Crystal record: Cd2HgZnSeS3 (Pmm2)

Cd2HgZnSeS3 was modelled from Cd2HgZnSe4 (Pmm2; itself made from CdHgSe2 by substitution) by replacing 75% of the Se by S in an ordered pattern.

Structure relaxed by HSE06 in our DFT code. Relaxed separately: r2SCAN (our DFT code) and the machine-learned potential MACE-MPA-0.

Computing times, on virtual CPUs of a shared AMD EPYC server
Method | k-points | One run
HSE06 (our DFT code) | 5×3×4 | 68 s on 2 CPUs
r2SCAN (our DFT code) | 6×3×4 | 59 s on 1 CPU
GLLB-SC (GPAW) | 6×3×4 | not given
MACE-MPA-0 | n/a | under 1 s on 1 CPU
One run is the wall time to compute the 8-atom cell from scratch, at fixed geometry with those k-points, plus any analysis of its bands, orbitals and charges, which differs between methods. Semilocal runs correct the energies, forces and stresses of HSE06 (our DFT code) for a coarse k-mesh, and a single run's time leaves them out.

Spin-orbit coupling is left out of the properties listed below, though the crystal holds Hg. The formation energy's elemental references include the S8 molecule.

The crystal is orthorhombic (Pmm2). Its primitive cell in fractional coordinates:
a, b, c = 4.135, 8.227, 5.866 Å; α, β, γ = 90°, 90°, 90°
Zn 0 0 0.0174
Se 0.5 0 0.7822
S 0 0.2394 0.2399
S 0.5 0.5 0.7386
S 0 0.7606 0.2399
Cd 0.5 0.2463 0.4935
Cd 0.5 0.7537 0.4935
Hg 0 0.5 0.995

Zn has 2 S at 2.36 and 2 Se at 2.49 Å; Cd has 3 S at 2.53 to 2.55 and 1 Se at 2.64 Å; Hg has 4 S at 2.56 to 2.58 Å.

Property | Method and value
Band gap (eV) | HSE06 gives 1.61, r2SCAN gives 1.04
Formation energy (eV/atom) | HSE06 gives −0.677, r2SCAN gives −0.684, MACE-MPA-0 gives −0.542
Volume per atom (Å³) | HSE06 gives 24.95, r2SCAN gives 24.79, MACE-MPA-0 gives 25.77
Bulk modulus (GPa) | MACE-MPA-0 gives 51
Harmonic-mean electron mass (m_e) | r2SCAN gives 0.113
Harmonic-mean hole mass (m_e) | r2SCAN gives 0.28

In HSE06 the gap is direct. OptB88-vdW in the program VASP disagrees on the band gap, giving 0.52 eV. PBEsol in our DFT code disagrees on the band gap, giving 0.57 eV.

At 0 K, HSE06 finds no imaginary vibration at the zone centre. Its HSE06 energy of mixing from Cd2HgZnSe4 and Cd2HgZnS4 in the Pmm2 structure is +6 meV/atom.